Relaxed structures: Zr3HfO8

Biaxial strain was applied to Zr3HfO8 in the (001) plane. Positive strain is tensile. The atoms and the rest of the lattice relaxed, so that the only stress is the imposed one.

Zr3HfO8 (P-4m2), -2% biaxial strain in the (001) plane, relaxed in PBEsol (VASP):
{"group": "P-4m2", "cell": {"a": 3.506, "c": 10.43}, "sites": [["Hf", "1d", 0, 0, 0.5], ["O", "2g", 0, 0.5, 0.1481], ["O", "2g", 0, 0.5, 0.3993], ["O", "2g", 0, 0.5, 0.6462], ["O", "2g", 0, 0.5, 0.8972], ["Zr", "1a", 0, 0, 0], ["Zr", "2f", 0.5, 0.5, 0.2509]]}

Zr3HfO8 (P-4m2), -1% biaxial strain in the (001) plane, relaxed in PBEsol (VASP):
{"group": "P-4m2", "cell": {"a": 3.542, "c": 10.377}, "sites": [["Hf", "1d", 0, 0, 0.5], ["O", "2g", 0, 0.5, 0.1486], ["O", "2g", 0, 0.5, 0.3997], ["O", "2g", 0, 0.5, 0.6467], ["O", "2g", 0, 0.5, 0.8977], ["Zr", "1a", 0, 0, 0], ["Zr", "2f", 0.5, 0.5, 0.2508]]}

Zr3HfO8 (P-4m2), +2% biaxial strain in the (001) plane, relaxed in PBEsol (VASP):
{"group": "P-4m2", "cell": {"a": 3.649, "c": 10.252}, "sites": [["Hf", "1d", 0, 0, 0.5], ["O", "2g", 0, 0.5, 0.1508], ["O", "2g", 0, 0.5, 0.402], ["O", "2g", 0, 0.5, 0.6491], ["O", "2g", 0, 0.5, 0.9], ["Zr", "1a", 0, 0, 0], ["Zr", "2f", 0.5, 0.5, 0.2508]]}

Zr3HfO8 (P-4m2), +2% biaxial strain in the (001) plane, other dimensions held, relaxed in PBEsol (VASP):
{"group": "P-4m2", "cell": {"a": 3.649, "c": 10.33}, "sites": [["Hf", "1d", 0, 0, 0.5], ["O", "2g", 0, 0.5, 0.152], ["O", "2g", 0, 0.5, 0.4032], ["O", "2g", 0, 0.5, 0.6503], ["O", "2g", 0, 0.5, 0.9012], ["Zr", "1a", 0, 0, 0], ["Zr", "2f", 0.5, 0.5, 0.2508]]}
